Relaxed structures: HfTaNb2C4

Biaxial strain was applied to HfTaNb2C4 in the (001) plane. Positive strain is tensile. Indices refer to the conventional cell of the ordered crystal (C2/m). The atoms and the rest of the lattice relaxed, so that the only stress is the imposed one.

HfTaNb2C4 (C2/m), -1% biaxial strain in the (001) plane, relaxed in PBEsol (GPAW):
{"group": "C2/m", "cell": {"a": 10.416, "b": 3.136, "c": 5.52, "beta": 100.15}, "sites": [["C", "4i", 0.1252, 0, 0.3805], ["C", "4i", 0.1275, 0.5, 0.8699], ["Hf", "2a", 0, 0, 0], ["Nb", "4i", 0.249, 0.5, 0.251], ["Ta", "2d", 0, 0.5, 0.5]]}

HfTaNb2C4 (C2/m), -2% biaxial strain in the (001) plane, relaxed in PBEsol (GPAW):
{"group": "C2/m", "cell": {"a": 10.311, "b": 3.104, "c": 5.552, "beta": 100.28}, "sites": [["C", "4i", 0.1252, 0, 0.3805], ["C", "4i", 0.1275, 0.5, 0.8698], ["Hf", "2a", 0, 0, 0], ["Nb", "4i", 0.2491, 0.5, 0.2513], ["Ta", "2d", 0, 0.5, 0.5]]}

HfTaNb2C4 (C2/m), -3% biaxial strain in the (001) plane, relaxed in PBEsol (GPAW):
{"group": "C2/m", "cell": {"a": 10.206, "b": 3.073, "c": 5.588, "beta": 100.43}, "sites": [["C", "4i", 0.1253, 0, 0.3804], ["C", "4i", 0.1276, 0.5, 0.8698], ["Hf", "2a", 0, 0, 0], ["Nb", "4i", 0.2493, 0.5, 0.2518], ["Ta", "2d", 0, 0.5, 0.5]]}

HfTaNb2C4 (C2/m), -3% biaxial strain in the (001) plane, other dimensions held, relaxed in PBEsol (GPAW):
{"group": "C2/m", "cell": {"a": 10.206, "b": 3.073, "c": 5.484, "beta": 99.75}, "sites": [["C", "4i", 0.1254, 0, 0.3802], ["C", "4i", 0.1276, 0.5, 0.87], ["Hf", "2a", 0, 0, 0], ["Nb", "4i", 0.2489, 0.5, 0.251], ["Ta", "2d", 0, 0.5, 0.5]]}
